Relaxed structures: ZrTiGe4O12

One point defect at a time was put into ZrTiGe4O12: O vacancy (site 2 of 6); O vacancy (site 3 of 6); Ti interstitial. The perfect cell has 36 atoms. Its lattice was held, and the atoms relaxed.

ZrTiGe4O12 (C2), relaxed in HSE06:
{"group": "C2", "cell": {"a": 10.135, "b": 9.099, "c": 5.624, "beta": 109.71}, "sites": [["Ge", "4c", 0.2024, 0.5854, 0.5041], ["Ge", "4c", 0.2055, 0.4176, 0.0121], ["O", "4c", 0.1096, 0.934, 0.8611], ["O", "4c", 0.1141, 0.0634, 0.3883], ["O", "4c", 0.133, 0.5174, 0.2001], ["O", "4c", 0.1341, 0.764, 0.4824], ["O", "4c", 0.1403, 0.4842, 0.7059], ["O", "4c", 0.1512, 0.2376, 0.0004], ["Ti", "2b", 0, 0.8903, 0.5], ["Zr", "2a", 0, 0.1024, 0]]}

A neutral O vacancy (site 2 of 6) in ZrTiGe4O12 (C2), 36-atom cell, relaxed in HSE06:
35
Lattice="3.1595 -4.5493 5.3019 3.1595 4.5493 5.3019 -6.9759 4.5493 5.2793" pbc="T T T"
O 0.385 0.593 2.056
O 2.109 0.084 4.25
Ge 0.765 -0.768 5.11
Ge -3.983 3.832 5.235
Zr 3.114 -3.521 5.302
O 1.567 -2.383 5.261
O -3.443 2.178 5.33
O -0.411 2.189 5.259
Ge 0.139 3.821 5.312
Zr -1.94 0.97 5.367
O 1.785 3.924 5.985
O -0.877 4.741 6.372
O 1.173 -0.213 6.793
O -3.893 4.434 6.85
O -1.46 0.574 7.364
Ti 2.199 3.547 7.824
Ge 0.23 0.7 7.898
O 3.621 2.442 7.857
Ge 4.275 0.815 7.968
O 0.878 2.351 8.02
Ge -4.929 5.299 7.954
Ge -0.758 5.322 7.995
O -4.23 6.925 8.061
O 0.908 5.038 8.616
O 3.227 -0.117 9
O -1.777 4.382 9.031
O 0.314 0.13 9.537
O -2.448 -0.584 9.864
O -2.277 2.185 10.616
Ge -1.738 3.812 10.668
O -0.096 3.932 11.348
O -2.792 4.797 11.62
O 1.744 2.395 13.207
Ti 0.307 3.523 13.283
O -1.055 5.135 13.829

A neutral O vacancy (site 2 of 6) in ZrTiGe4O12 (C2), 36-atom cell, relaxed in PBEsol:
35
Lattice="3.1792 -4.547 5.3014 3.1792 4.547 5.3014 -6.9919 4.547 5.2625" pbc="T T T"
O 0.371 0.596 2.061
O 2.125 0.103 4.272
Ge 0.747 -0.771 5.088
O 1.561 -2.402 5.218
Ge -3.999 3.829 5.221
Zr 3.132 -3.517 5.305
O -3.459 2.159 5.301
O -0.406 2.191 5.277
Ge 0.154 3.835 5.305
Zr -1.937 0.97 5.357
O 1.814 3.926 5.972
O -0.877 4.796 6.336
O 1.195 -0.272 6.799
O -3.879 4.394 6.863
O -1.466 0.565 7.358
Ti 2.215 3.552 7.819
Ge 0.241 0.678 7.883
O 3.662 2.464 7.875
Ge -4.944 5.291 7.935
Ge 4.32 0.827 7.977
O 0.899 2.338 7.995
Ge -0.741 5.319 7.995
O 0.94 5.027 8.611
O 3.242 -0.156 8.957
O -1.779 4.327 8.987
O 0.348 0.148 9.55
O -2.46 -0.574 9.864
O -2.273 2.187 10.643
Ge -1.722 3.824 10.662
O -0.063 3.93 11.331
O -2.781 4.865 11.575
O 1.78 2.406 13.224
O -1.053 2.378 13.338
Ti 0.329 3.531 13.27
O -1.012 5.131 13.809

A neutral O vacancy (site 2 of 6) in ZrTiGe4O12 (C2), 36-atom cell, relaxed in r2SCAN:
35
Lattice="3.1575 -4.554 5.2923 3.1575 4.554 5.2923 -6.9762 4.554 5.2726" pbc="T T T"
O 0.384 0.602 2.064
O 2.118 0.064 4.255
Ge 0.752 -0.771 5.108
O -0.405 2.195 5.236
Ge -3.983 3.834 5.244
Zr 3.111 -3.52 5.294
O 1.545 -2.392 5.265
Ge 0.134 3.833 5.286
Zr -1.941 0.974 5.362
O -3.465 2.171 5.35
O 1.782 3.925 5.961
O -0.893 4.751 6.343
O 1.183 -0.212 6.789
O -3.873 4.453 6.854
O -1.463 0.581 7.369
O 3.639 2.453 7.825
Ti 2.198 3.555 7.808
Ge 0.233 0.693 7.9
Ge 4.274 0.818 7.936
O 0.872 2.348 8.025
Ge -4.928 5.303 7.957
Ge -0.762 5.327 7.971
O -4.247 6.938 8.068
O 0.906 5.05 8.594
O 3.208 -0.109 8.962
O -1.793 4.383 8.996
O 0.331 0.103 9.533
O -2.454 -0.588 9.867
O -2.262 2.18 10.586
Ge -1.738 3.815 10.637
O -0.095 3.927 11.32
O -2.807 4.799 11.581
O 1.751 2.403 13.183
Ti 0.303 3.533 13.266
O -1.055 5.148 13.796

A neutral O vacancy (site 3 of 6) in ZrTiGe4O12 (C2), 36-atom cell, relaxed in HSE06:
35
Lattice="3.1595 -4.5493 5.3019 3.1595 4.5493 5.3019 -6.9759 4.5493 5.2793" pbc="T T T"
O 0.363 0.512 2.04
O 2.159 0.292 4.23
O -0.525 -0.617 4.528
O 1.683 -2.356 5.221
Ge 1.147 -0.705 5.177
Zr -1.937 0.913 5.223
O -0.408 2.123 5.311
O -3.413 2.193 5.315
Ge -3.933 3.85 5.32
Zr 3.148 -3.651 5.354
Ge 0.129 3.759 5.371
O 1.767 3.909 5.991
O -0.972 4.679 6.35
O 1.123 -0.223 6.858
O -3.968 4.432 6.919
O -1.471 0.561 7.38
O 3.624 2.338 7.832
Ge 0.244 0.798 7.941
Ti 2.318 3.567 7.916
Ge -4.855 5.696 7.918
Ge 4.228 0.703 7.981
O 0.83 2.424 8.007
Ge -0.861 5.3 7.954
O 0.801 5.17 8.514
O 3.185 -0.172 9.053
O -1.83 4.384 9.052
O 0.289 0.171 9.548
O -2.392 -0.585 9.835
O -2.261 2.109 10.552
Ge -1.77 3.75 10.655
O -0.147 3.938 11.369
O -2.887 4.608 11.663
O 1.558 2.352 13.141
Ti 0.478 3.763 13.242
O -1.1 4.945 13.837

A neutral O vacancy (site 3 of 6) in ZrTiGe4O12 (C2), 36-atom cell, relaxed in PBEsol:
35
Lattice="3.1792 -4.547 5.3014 3.1792 4.547 5.3014 -6.9919 4.547 5.2625" pbc="T T T"
O 0.362 0.522 2.036
O 2.17 0.409 4.261
O -0.521 -0.608 4.528
O 1.73 -2.321 5.167
Ge 1.17 -0.662 5.164
Zr -1.937 0.903 5.224
Zr 3.165 -3.645 5.343
O -0.386 2.094 5.339
O -3.409 2.193 5.269
Ge -3.938 3.861 5.309
Ge 0.144 3.745 5.374
O 1.794 3.921 5.98
O -0.983 4.696 6.318
O 1.151 -0.267 6.885
O -3.97 4.38 6.946
O -1.476 0.557 7.37
O 3.639 2.334 7.838
Ge 0.25 0.805 7.924
Ti 2.334 3.58 7.914
Ge -4.86 5.72 7.867
Ge 4.248 0.689 7.984
O 0.83 2.446 7.98
Ge -0.842 5.273 7.952
O 0.835 5.15 8.504
O 3.184 -0.225 9.025
O -1.845 4.318 9.009
O 0.313 0.236 9.568
O -2.394 -0.583 9.827
O -2.222 2.078 10.569
Ge -1.75 3.739 10.646
O -0.117 3.931 11.353
O -2.898 4.622 11.621
O 1.584 2.335 13.149
Ti 0.494 3.748 13.237
O -1.085 4.918 13.822

A neutral O vacancy (site 3 of 6) in ZrTiGe4O12 (C2), 36-atom cell, relaxed in r2SCAN:
35
Lattice="3.1575 -4.554 5.2923 3.1575 4.554 5.2923 -6.9762 4.554 5.2726" pbc="T T T"
O 0.369 0.53 2.046
O 2.171 0.312 4.237
O -0.521 -0.622 4.532
O 1.682 -2.344 5.219
Ge 1.153 -0.688 5.181
Zr -1.937 0.914 5.219
Zr 3.146 -3.649 5.339
O -0.388 2.115 5.284
O -3.424 2.192 5.324
Ge -3.937 3.854 5.328
Ge 0.125 3.76 5.353
O 1.765 3.914 5.972
O -0.996 4.659 6.334
O 1.138 -0.212 6.866
O -3.964 4.435 6.932
O -1.476 0.573 7.376
O 3.629 2.34 7.793
Ge 0.238 0.803 7.944
Ti 2.313 3.577 7.904
Ge -0.861 5.3 7.931
Ge -4.849 5.713 7.914
Ge 4.215 0.697 7.952
O 0.813 2.436 8.009
O 0.805 5.174 8.489
O 3.155 -0.156 9.031
O -1.856 4.407 9.029
O 0.293 0.17 9.551
O -2.401 -0.603 9.831
O -2.235 2.095 10.5
Ge -1.772 3.746 10.623
O -0.15 3.931 11.338
O -2.914 4.569 11.64
O 1.582 2.357 13.104
Ti 0.469 3.758 13.222
O -1.111 4.95 13.805

A neutral Ti interstitial in ZrTiGe4O12 (C2), 36-atom cell, spin-polarized, relaxed in HSE06:
37
Lattice="3.1595 -4.5493 5.3019 3.1595 4.5493 5.3019 -6.9759 4.5493 5.2793" pbc="T T T"
O 0.461 0.659 2.05
O 2.268 -0.144 4.085
O -0.443 -0.576 4.667
O -5.737 3.775 4.814
O -0.333 2.29 5.149
Ge 1.177 -0.749 5.291
Zr -1.794 0.968 5.33
Ti -3.891 3.785 5.256
Ge 0.196 3.915 5.276
Ge 3.178 2.241 5.428
O 1.649 -2.388 5.524
O -3.413 2.112 5.517
O 1.901 3.877 5.854
O -0.817 4.793 6.362
O 1.391 0.168 6.745
O -3.796 4.65 6.799
O -1.341 0.667 7.34
O 3.739 2.383 7.399
Ge 4.378 0.81 7.886
Ge 0.308 0.883 7.919
Ge -4.861 5.407 7.942
Ti 2.221 3.739 8.02
Ge -0.735 5.415 7.976
O 0.83 2.511 8.102
O -4.352 7.021 8.258
O 0.903 5.257 8.586
O 3.265 0.16 9.044
O -1.775 4.48 9.017
O 0.387 0.025 9.416
O -2.105 2.09 10.413
Zr -3.74 1.04 10.584
Ge -1.58 3.729 10.564
O 0.016 3.914 11.236
O -2.714 4.479 11.665
Ti 0.404 3.668 13.206
O 1.836 2.486 13.283
O -0.972 5.254 13.823

A neutral Ti interstitial in ZrTiGe4O12 (C2), 36-atom cell, spin-polarized, relaxed in PBEsol (doubtful):
37
Lattice="3.1792 -4.547 5.3014 3.1792 4.547 5.3014 -6.9919 4.547 5.2625" pbc="T T T"
O 0.474 0.667 2.083
O 2.398 -0.196 4.027
O -0.397 -0.537 4.633
Ti -3.999 3.585 4.976
Ge 1.247 -0.739 5.23
O -0.465 2.43 5.319
Ge 0.11 4.063 5.321
Zr -1.772 0.962 5.374
O -3.492 1.929 5.438
O 1.654 -2.402 5.494
Ge 3.004 2.21 5.473
O 1.817 3.957 5.938
O -0.826 5.14 6.325
O -3.9 4.446 6.577
O 1.454 0.25 6.665
O -1.318 0.624 7.388
O 3.685 2.428 7.414
Ge -4.784 5.291 7.803
Ge 0.367 0.851 7.934
Ge 4.421 0.869 7.888
Ti 2.225 3.756 8.033
Ge -0.683 5.489 8.037
O -4.175 6.895 8.136
O 0.887 2.5 8.172
O 0.986 5.272 8.585
O -1.688 4.353 8.926
O 3.288 0.082 8.968
O 0.508 -0.074 9.393
O -2.754 8.256 10.099
O -2.126 2.123 10.471
Zr -3.724 1.02 10.613
Ge -1.52 3.754 10.563
O 0.088 3.859 11.289
O -2.678 4.639 11.567
Ti 0.39 3.71 13.27
O 1.918 2.583 13.58
O -0.922 5.246 13.8

A neutral Ti interstitial in ZrTiGe4O12 (C2), 36-atom cell, spin-polarized, relaxed in r2SCAN:
37
Lattice="3.1575 -4.554 5.2923 3.1575 4.554 5.2923 -6.9762 4.554 5.2726" pbc="T T T"
O 0.469 0.659 2.053
O 2.301 -0.214 4.044
O -0.427 -0.56 4.671
O -5.8 3.751 4.814
O -0.375 2.349 5.169
Ti -3.923 3.734 5.187
Ge 1.2 -0.742 5.284
Zr -1.788 0.972 5.346
Ge 0.163 3.976 5.27
Ge 3.111 2.259 5.423
O -3.464 2.055 5.515
O 1.637 -2.388 5.559
O 1.87 3.901 5.854
O -0.828 4.905 6.34
O 1.414 0.216 6.717
O -3.799 4.612 6.737
O -1.33 0.67 7.361
O 3.732 2.391 7.36
Ge 4.371 0.812 7.844
Ge 0.33 0.878 7.93
Ge -4.832 5.373 7.909
Ti 2.219 3.754 8.016
Ge -0.727 5.449 7.983
O 0.836 2.516 8.134
O -4.327 6.997 8.211
O 0.916 5.278 8.577
O 3.245 0.19 9.011
O -1.775 4.477 8.986
O 0.443 -0.029 9.398
O -2.083 2.073 10.359
Ge -1.572 3.719 10.535
Zr -3.742 1.052 10.571
O 0.025 3.894 11.223
O -2.73 4.439 11.64
Ti 0.394 3.68 13.197
O 1.856 2.53 13.346
O -0.979 5.259 13.786
